Relaxed structures: Sn3Ge4Se2Te5

In Sn3Ge4Se2Te5, one Sn atom in 9 (site 2 of 3) was replaced by Al, Ga or Bi. All runs used one cell of 42 atoms, in which the atoms and the lattice relaxed.

Sn3Ge4Se2Te5 (Cm), relaxed in PBEsol:
{"group": "Cm", "cell": {"a": 7.304, "b": 4.217, "c": 24.453, "beta": 95.46}, "sites": [["Ge", "2a", 0.1981, 0.5, 0.1225], ["Ge", "2a", 0.2766, 0, 0.8614], ["Ge", "2a", 0.3558, 0.5, 0.5809], ["Ge", "2a", 0.4873, 0.5, 0.0015], ["Se", "2a", 0.2223, 0, 0.6475], ["Se", "2a", 0.3652, 0, 0.0679], ["Sn", "2a", 0.0662, 0.5, 0.7116], ["Sn", "2a", 0.144, 0, 0.4315], ["Sn", "2a", 0.4235, 0, 0.2719], ["Te", "2a", 0.0105, 0.5, 0.5167], ["Te", "2a", 0.0738, 0, 0.1966], ["Te", "2a", 0.1486, 0.5, 0.9365], ["Te", "2a", 0.2929, 0.5, 0.3567], ["Te", "2a", 0.4352, 0.5, 0.7969]]}

Al substituting for Sn (site 2 of 3) in Sn3Ge4Se2Te5 (Cm), 1 in 9, relaxed in PBEsol:
42
Lattice="-6.2802 -3.6357 0.0017 -6.2717 3.621 0.0034 2.1009 -1.213 -24.4" pbc="T T T"
Te -4.175 -2.427 -22.862
Te -6.265 1.197 -22.862
Te -2.082 1.198 -22.862
Ge -8.36 -0.013 -20.983
Ge -4.179 -0.008 -20.979
Ge 0.007 -0.005 -20.987
Te -10.451 -1.222 -19.429
Te -6.272 -1.225 -19.431
Te -2.084 -1.217 -19.433
Sn -4.18 -2.416 -17.302
Sn -6.259 1.193 -17.303
Sn -2.094 1.198 -17.302
Se -8.359 -0.014 -15.762
Se 0.009 -0.006 -15.766
Se -4.18 -0.007 -15.735
Ge -10.453 -1.19 -14.086
Ge -6.301 -1.24 -14.088
Ge -2.053 -1.235 -14.077
Te -4.179 -2.322 -12.509
Te -6.178 1.146 -12.51
Te -2.175 1.15 -12.509
Sn -8.362 -0.013 -10.519
Al -4.177 -0.009 -10.547
Sn 0.006 -0.003 -10.522
Te -6.152 -1.153 -8.845
Te -2.204 -1.148 -8.844
Te -4.174 2.273 -8.845
Sn -4.19 -2.46 -6.684
Sn -8.341 -2.408 -6.683
Sn -6.3 1.217 -6.685
Te -4.178 -0.009 -4.903
Te -8.365 -0.009 -4.833
Te 0.001 -0.003 -4.837
Ge -6.28 -1.213 -3.003
Ge -2.091 -1.214 -3.001
Ge -4.186 2.415 -3.003
Se -8.361 -2.421 -1.697
Se -4.188 -2.436 -1.699
Se -6.278 1.204 -1.697
Ge -6.282 -3.632 -0.027
Ge -8.373 -0.01 -0.025
Ge -4.186 -0.004 -0.021

Ga substituting for Sn (site 2 of 3) in Sn3Ge4Se2Te5 (Cm), 1 in 9, relaxed in PBEsol:
42
Lattice="-6.2717 -3.6327 0.0041 -6.2615 3.6151 0.0081 2.1118 -1.2192 -24.5235" pbc="T T T"
Te -4.155 -2.437 -22.983
Te -6.239 1.184 -22.978
Te -2.061 1.19 -22.983
Ge -6.257 -3.64 -21.093
Ge -8.342 -0.021 -21.089
Ge -4.163 -0.014 -21.088
Te -6.242 -1.233 -19.546
Te -2.062 -1.227 -19.55
Te -4.147 2.395 -19.546
Sn -4.168 -2.417 -17.403
Sn -6.244 1.187 -17.397
Sn -2.085 1.192 -17.403
Se -6.248 -3.645 -15.866
Se -8.333 -0.026 -15.862
Se -4.154 -0.019 -15.868
Ge -10.434 -1.192 -14.162
Ge -6.289 -1.242 -14.166
Ge -2.045 -1.237 -14.165
Te -4.158 -2.395 -12.626
Te -6.205 1.165 -12.619
Te -2.099 1.172 -12.626
Ga -4.172 -0.009 -10.566
Sn -8.348 -0.016 -10.54
Sn 0.008 -0.004 -10.548
Te -6.189 -1.19 -8.818
Te -2.139 -1.183 -8.825
Te -4.158 2.328 -8.818
Sn -4.18 -2.459 -6.696
Sn -8.326 -2.41 -6.692
Sn -6.294 1.216 -6.694
Te -4.164 -0.014 -4.888
Te 0.013 -0.008 -4.854
Te -8.342 -0.019 -4.846
Ge -6.265 -1.201 -3.002
Ge -2.114 -1.197 -3.006
Ge -4.186 2.399 -3.002
Se -8.345 -2.432 -1.698
Se -4.17 -2.432 -1.702
Se -6.254 1.193 -1.698
Ge -6.29 -3.621 -0.016
Ge -8.374 -0.002 -0.012
Ge -4.193 0.003 -0.02

Bi substituting for Sn (site 2 of 3) in Sn3Ge4Se2Te5 (Cm), 1 in 9, relaxed in PBEsol:
42
Lattice="-6.3159 -3.6017 0.0227 -6.3547 3.6689 0.0453 2.2561 -1.3026 -24.5727" pbc="T T T"
Te -8.249 -2.483 -22.915
Te -4.028 -2.509 -22.938
Te -6.156 1.138 -22.913
Ge -6.303 -3.604 -21.168
Ge -4.208 0.013 -21.168
Ge -8.439 0.035 -21.145
Te -6.151 -1.279 -19.516
Te -1.932 -1.301 -19.539
Te -4.06 2.342 -19.516
Sn -8.379 -2.404 -17.499
Sn -4.161 -2.436 -17.522
Sn -6.299 1.221 -17.494
Se -4.047 -0.079 -15.861
Se 0.186 -0.108 -15.87
Se -8.26 -0.062 -15.824
Ge -6.304 -1.185 -14.314
Ge -2.117 -1.194 -14.326
Ge -4.218 2.428 -14.314
Te -4.066 -2.488 -12.666
Te -6.205 1.166 -12.661
Te -8.287 -2.461 -12.643
Sn -8.398 0.021 -10.591
Bi -4.198 0.008 -10.617
Sn 0.045 -0.03 -10.637
Te -6.226 -1.268 -8.676
Te -1.979 -1.273 -8.726
Te -10.423 -1.2 -8.653
Sn -4.196 -2.4 -6.664
Sn -2.112 1.209 -6.664
Sn -6.321 1.234 -6.641
Te -6.219 -3.656 -4.769
Te -8.351 -0.012 -4.747
Te -4.139 -0.026 -4.749
Ge -2.19 -1.151 -3.004
Ge -6.411 -1.131 -2.993
Ge -4.319 2.493 -2.993
Se -4.102 -2.455 -1.597
Se -6.231 1.181 -1.583
Se -2.017 1.156 -1.597
Ge -8.6 0.136 0
Ge -4.369 0.106 -0.028
Ge -0.155 0.087 -0.046
